CuIr3 (Cmmm)

This crystal was derived from RuIr3 (Cmmm) by replacing Ru by Cu.

How was it computed?
The geometry is from r2SCAN (500 eV cutoff) under symmetry constraints. Values from the hybrid HSE06 follow a separate relaxation.

Computing times, on virtual CPUs of a shared AMD EPYC server
Method | k-points | One run
r2SCAN | 9×9×15 | 61 s on 1 CPU
r2SCAN+SOC | 9×9×15 | 99 s on 2 CPUs
HSEsol+SOC | 7×7×12 | 3.3 min on 16 CPUs
HSE06 | 7×7×12 | 85 s on 4 CPUs
One run is the wall time to compute the 4-atom cell from scratch, at fixed geometry with those k-points, plus any analysis of its bands, orbitals and charges, which differs between methods.

The plasma energy is the unscreened one, from the bands' slopes on the Fermi surface, which was sampled on a fine grid of its own, and not on the k-mesh. It is not the plasmon's energy, which is shifted by transitions between bands. Among metals that have been measured, Drude fits to optical data mostly come within 10% of such values for simple and noble metals. They are up to about 40% lower for transition metals and their compounds, and lower still for strongly correlated ones. The mean over directions is a root mean square. Spin-orbit coupling can matter with Ir: in tests on metals with 5d elements, it lowered the plasma energy by 5% typically and 17% at most. The resistivity is only the part that phonons cause in a perfect, ordered crystal, by the Boltzmann equation with harmonic phonons and no thermal expansion. In tests, half of 74 compounds measured 1.1 to 2 times r2SCAN's value, or 1.2 to 2.1 times PBEsol's, in part from their defects. A quarter measured more, carbides often several times as much, and a few about a third less than was computed. Spin-orbit coupling is left out, and can matter with Ir: in tests with Ta, W, Re, Ir and Pt, leaving it out put the resistivity 4 to 36% low. With a mean free path under about 3 nm a real metal's resistivity begins to saturate. That is left out, and may be why PBEsol puts titanium's and vanadium's about 25% high. Vanadium's is 60% high in r2SCAN, which makes its coupling too strong. The mean over directions is the inverse of the mean conductivity, and is near a polycrystal's value. HSE06 tends to make a metal's bands too wide and its moments too large, so a GGA is often nearer to measurement.

Where are the atoms?
The crystal is orthorhombic (Cmmm). Its primitive cell in fractional coordinates:
a, b, c = 4.678, 4.678, 2.681 Å; α, β, γ = 90°, 90°, 110.44°
Cu 0 0 0
Ir 0.5 0.5 0
Ir 0 0.5 0.5
Ir 0.5 0 0.5

What does the calculation predict?
Formation energy (eV/atom): r2SCAN gives 0.143, HSE06 gives 0.182
Volume per atom (Å³): r2SCAN gives 13.74, HSE06 gives 13.63
Resistivity from phonons at 300 K (mean over directions), in μΩ cm: r2SCAN gives 22.87
Drude plasma energy (mean over directions), in eV: r2SCAN gives 7.15

It has no band gap in r2SCAN, and the states at the Fermi level are mainly Ir d. It has none in HSEsol+SOC or HSE06 either.

What is known of its stability?
At 0 K, r2SCAN finds no imaginary vibration in a supercell of 180 atoms. In r2SCAN it is unstable against its elements.